Crystal record: Ti4Ni7Ga2 (Pbam)

The starting structure is that of Sc4Pt7Si2 (Pbam), with Pt replaced by Ni, Sc replaced by Ti, and Si replaced by Ga.

VASP relaxed the atoms and the lattice in PBE, with PBE PAW potentials (Ti_pv, Ni_pv, Ga_d), a 520 eV cutoff, Gaussian smearing of 0.1 eV and 5×2×7 k-points along the computed cell's own vectors. The spins are collinear and spin–orbit coupling is left out, so no moment has an orbital part. An atom's moment is the part within a sphere round it, so the atoms' moments needn't add up to the cell's.

Computing times, on virtual CPUs of a shared Intel Xeon server
Method | k-points | Work | Runs | Total CPU time
PBE (VASP) | 5×2×7 | 1 cell of 26 atoms, relaxed | 4 | 11 h
A total includes any relaxation, mostly from another method's geometry, and further runs for band edges, spin states, other properties or references, whose cells and meshes can differ.

The PBE formation energy is against the pure elements, each relaxed by the same method, and has no fitted corrections. In a test on known compounds, such values lay typically 0.05 eV per atom from measured enthalpies, and over 0.18 in one case of ten. It doesn't show whether the crystal is stable against other compounds.

Net spin moment of the 26-atom cell: PBE gives 0.00 μB
Formation energy: PBE gives −0.393 eV/atom
Volume: PBE gives 13.08 Å³ per atom

In PBE the state given has no atom with a moment of 0.1 μB or more, and no gap or one of under 0.1 eV. Its spins started with sizes of 1.5 μB on Ni. The crystal was first relaxed from a start with parallel spins, and two other patterns of signs were then tried at that geometry. Both ended with much the same moments as the first. An order that wasn't tried may lie lower. The relaxation kept the symmetry of the atoms and their starting spins. Any distortions of under 0.02 Å were then averaged out.

The crystal is orthorhombic, Pbam (No. 55), with a = 5.910 Å, b = 15.727 Å, c = 3.658 Å. These and the sites are of the conventional cell, and the computed one has 26 atoms.

Element | Site | Position | Spin moment in PBE (μB)
Ti | 4g | 0.2799, 0.4655, 0 | 0.00
Ti | 4g | 0.4995, 0.3004, 0 | 0.00
Ni | 4g | 0.4056, 0.1078, 0 | 0.00
Ni | 4h | 0.0878, 0.0742, 1/2 | 0.00
Ni | 2d | 0, 1/2, 1/2 | 0.00
Ni | 4h | 0.2163, 0.3491, 1/2 | 0.00
Ga | 4h | 0.3285, 0.1978, 1/2 | 0.00